Relaxed structures: Mg2Cd3Te5

In Mg2Cd3Te5, one Cd atom in 9 (site 2 of 3) was replaced by Al, Ga or Hg. All runs used one cell of 30 atoms, in which the atoms and the lattice relaxed.

Mg2Cd3Te5 (Cm), relaxed in PBEsol (VASP):
{"group": "Cm", "cell": {"a": 7.935, "b": 4.582, "c": 18.824, "beta": 98.1}, "sites": [["Cd", "2a", 0.2002, 0, 0.6006], ["Cd", "2a", 0.2996, 0.5, 0.399], ["Cd", "2a", 0.4999, 0.5, 0.9996], ["Mg", "2a", 0.1005, 0.5, 0.8013], ["Mg", "2a", 0.4, 0, 0.2005], ["Te", "2a", 0.0506, 0.5, 0.6517], ["Te", "2a", 0.15, 0, 0.4499], ["Te", "2a", 0.2491, 0.5, 0.2479], ["Te", "2a", 0.3504, 0, 0.0509], ["Te", "2a", 0.4497, 0.5, 0.8487]]}

Al substituting for Cd (site 2 of 3) in Mg2Cd3Te5 (Cm), 1 in 9, relaxed in PBEsol (VASP):
30
Lattice="-6.8956 3.9554 0.0008 0.0223 7.9494 -0.0008 -2.3025 -1.3293 -18.5053" pbc="T T T"
Te -4.608 2.631 -15.696
Te -6.865 6.601 -15.665
Te -2.276 6.64 -15.666
Mg -2.293 1.354 -14.835
Mg -4.556 5.273 -14.835
Mg -6.88 9.256 -14.822
Te -2.318 1.418 -12.007
Te -4.513 5.22 -12.007
Te -6.92 9.232 -11.996
Al -2.264 3.984 -11.155
Cd -6.896 3.983 -11.086
Cd -4.558 7.922 -11.087
Te -2.311 3.957 -8.466
Te -6.905 3.951 -8.303
Te -4.591 7.93 -8.304
Cd -4.597 2.637 -7.402
Cd -6.904 6.612 -7.423
Cd -2.285 6.601 -7.424
Te -4.59 2.641 -4.586
Te -6.91 6.613 -4.607
Te -2.288 6.595 -4.608
Mg -2.296 1.303 -3.72
Mg -4.602 5.297 -3.72
Mg -6.871 9.26 -3.706
Te -2.304 1.308 -0.934
Te -4.602 5.288 -0.934
Te -6.879 9.256 -0.918
Cd -6.894 3.962 0.001
Cd -2.293 3.967 -0.03
Cd -4.576 7.935 0

Ga substituting for Cd (site 2 of 3) in Mg2Cd3Te5 (Cm), 1 in 9, spin-polarized, relaxed in PBEsol (VASP):
30
Lattice="-6.881 3.9715 0 0.0011 7.9449 0 -2.2939 -1.3244 -18.5917" pbc="T T T"
Cd -6.882 6.618 -18.586
Cd -2.295 6.62 -18.586
Te -4.588 2.647 -15.768
Te -6.877 6.619 -15.762
Te -2.291 6.624 -15.762
Mg -2.293 1.329 -14.896
Mg -4.582 5.294 -14.896
Mg -6.88 9.268 -14.895
Te -2.295 1.353 -12.088
Te -4.562 5.28 -12.088
Te -6.909 9.252 -12.086
Cd -6.88 3.971 -11.15
Ga -2.296 3.971 -11.2
Cd -4.586 7.945 -11.15
Te -6.88 3.972 -8.353
Te -2.295 3.971 -8.446
Te -4.585 7.944 -8.353
Cd -4.58 2.652 -7.43
Cd -6.889 6.626 -7.433
Cd -2.291 6.61 -7.433
Te -4.58 2.652 -4.614
Te -6.886 6.624 -4.617
Te -2.292 6.613 -4.617
Mg -2.292 1.319 -3.731
Mg -4.59 5.3 -3.731
Mg -6.875 9.271 -3.73
Te -2.296 1.321 -0.942
Te -4.591 5.295 -0.942
Te -6.88 9.268 -0.942
Cd -2.294 3.971 -0.001

Hg substituting for Cd (site 2 of 3) in Mg2Cd3Te5 (Cm), 1 in 9, relaxed in PBEsol (VASP):
30
Lattice="-6.8746 3.9694 -0.0008 -0.0003 7.9383 0.0008 -2.2945 -1.3247 -18.6364" pbc="T T T"
Cd -2.293 -1.324 -18.629
Cd -4.585 2.645 -18.629
Cd -6.877 6.614 -18.629
Te -4.586 2.645 -15.816
Te -6.876 6.614 -15.817
Te -2.294 6.615 -15.816
Mg -2.294 1.323 -14.937
Mg -4.584 5.29 -14.937
Mg -6.879 9.259 -14.937
Te -2.294 1.312 -12.147
Te -4.594 5.296 -12.147
Te -6.869 9.265 -12.147
Cd -6.877 3.968 -11.188
Hg -2.295 3.968 -11.197
Cd -4.586 7.937 -11.188
Te -6.875 3.969 -8.381
Te -2.292 3.969 -8.38
Te -4.583 7.938 -8.381
Cd -4.584 2.645 -7.435
Cd -6.875 6.615 -7.435
Cd -2.293 6.615 -7.434
Te -4.585 2.645 -4.619
Te -6.877 6.614 -4.619
Te -2.294 6.614 -4.618
Mg -2.294 1.322 -3.738
Mg -4.586 5.291 -3.738
Mg -6.877 9.26 -3.738
Te -2.29 1.324 -0.949
Te -4.582 5.293 -0.949
Te -6.874 9.262 -0.949
